Pd2Ga3 (P-3m1)

This crystal was derived from Pd2Al3 (P-3m1) by replacing Al by Ga.

Our DFT code relaxed the cell in r2SCAN, with our DFT code's soft PAW datasets, plane waves to 500 eV, Gaussian smearing of 0.1 eV. A copy was also relaxed with the hybrid HSE06 (our DFT code) and PBEsol (our DFT code).

Computing times, on virtual CPUs of a shared AMD EPYC server
Method | k-points | One run
r2SCAN (our DFT code) | 11×11×8 | 37 s on 1 CPU
PBEsol (our DFT code) | 11×11×8 | 27 s on 1 CPU
SCAN (GPAW) | 11×11×8 | not given
r2SCAN-L (VASP) | 11×11×8 | not given
HSE06 (our DFT code) | 9×9×7 | 78 s on 6 CPUs
HSE12s (our DFT code) | 9×9×7 | 71 s on 6 CPUs
RPA@r2SCAN (VASP) | n/a | not given
One run is the wall time to compute the 5-atom cell from scratch, at fixed geometry with those k-points, plus any analysis of its bands, orbitals and charges, which differs between methods. The RPA's time for a cell covers about twenty starts of its program, on the primitive cell and several k-meshes, which count as one run.

HSE06 tends to make a metal's bands too wide and its moments too large, so a GGA is often nearer to measurement. The density of states is a broadened average over interpolated bands, and can be 20% or more from the value at the Fermi level itself.

Property | r2SCAN | HSE06 | PBEsol
Formation energy (eV/atom) | −0.544 | −0.681 | −0.562
Volume per atom (Å³) | 16.21 | 16.27 | 16.07
Bulk modulus (GPa) | n/a | 120 | 122
Density of states at E_F (states/eV per atom) | 0.26 | 0.23 | 0.28
Shear modulus (GPa) | n/a | 48 | 42
Debye temperature from elasticity (K) | n/a | 312 | 292

It has no band gap in r2SCAN, and the states at the Fermi level are mainly Ga p, Pd d and Ga s. It has none in HSE06 or HSE12s either.

At 0 K, r2SCAN finds no imaginary vibration at the zone centre. The RPA's numerical error is about 5 meV per atom in a crystal with a clear gap and 15 in one without, or at times three times that, so it doesn't resolve smaller differences. In RPA@r2SCAN (VASP), at the r2SCAN geometry, this crystal's formation energy from the elements is −0.566 eV/atom.

The crystal is trigonal (P-3m1). Its primitive cell in JSON:
{"lattice_angstrom": [[4.2519, 0.0, 0.0], [-2.1259, 3.6822, 0.0], [0.0, 0.0, 5.1755]], "species": ["Ga", "Ga", "Ga", "Pd", "Pd"], "fractional": [[0.0, 0.0, 0.0], [0.3333, 0.6667, 0.6381], [0.6667, 0.3333, 0.3619], [0.3333, 0.6667, 0.151], [0.6667, 0.3333, 0.849]]}